Computed properties of Ag2ZnSiSe4 (P1)

This crystal was modelled from Ag2ZnSiSe4 (I-4; itself made from CuGaSe2 by substitution) by rearranging the Si and Zn atoms into a pattern of space group P1.

Method
The geometry is from PBE (VASP, 450 eV cutoff). Single-point runs followed with the hybrid HSE06 (VASP).

Computing times, on virtual CPUs of a shared server
Method | k-points | One run
PBE (VASP) | 3×3×3 | 4.4 min on 4 CPUs
r2SCAN+D3(BJ) (VASP) | 3×3×3 | 6 min on 16 CPUs
HSE06 (VASP) | 2×2×2 | 10 min on 16 CPUs
One run is the wall time to compute the 24-atom cell from scratch, at fixed geometry with those k-points, plus any analysis of its bands, orbitals and charges, which differs between methods.

Structure
Triclinic, P1 (No. 1), with a = 6.918 Å, b = 6.939 Å, c = 13.584 Å, α = 101.2°, β = 101.1°, γ = 103.9°
Si (0.937, 0.427, 0.8332), (0.255, 0.753, 0.4991), (0.517, 0.507, 0.9952)
Zn (0.557, 0.042, 0.1692), (0.832, 0.826, 0.6564), (0.157, 0.165, 0.3339)
Se (0.010, 0.760, 0.8210), (0.353, 0.094, 0.4959), (0.655, 0.414, 0.1393), (0.460, 0.712, 0.6471), (0.796, 0.072, 0.3282), (0.153, 0.399, 0.9838), (0.619, 0.849, 0.0045), (0.953, 0.211, 0.6862), (0.300, 0.547, 0.3549), (0.587, 0.308, 0.8475), (0.910, 0.651, 0.5003), (0.206, 0.975, 0.1746)
Ag (0.410, 0.881, 0.8278), (0.754, 0.257, 0.5061), (0.041, 0.626, 0.2088), (0.020, 0.010, 0.9988), (0.339, 0.330, 0.6702), (0.679, 0.683, 0.3179)

Properties
Property | PBE | HSE06
Band gap (eV) | 0.50 | 1.41
Formation energy (eV/atom) | −0.353 | n/a
Volume per atom (Å³) | 25.05 | n/a

In PBE the gap is nearly direct in this ordered cell; the valence edge is mainly Se p and Ag d. The machine-learned potential MACE-MPA-0+D3(BJ) disagrees on the volume per atom, giving 23.19 Å³.

Stability
At 0 K, the machine-learned potential MACE-MPA-0+D3(BJ) finds no imaginary vibration at the zone centre. In PBE another ordering, of space group C2, lies 34 meV/atom lower.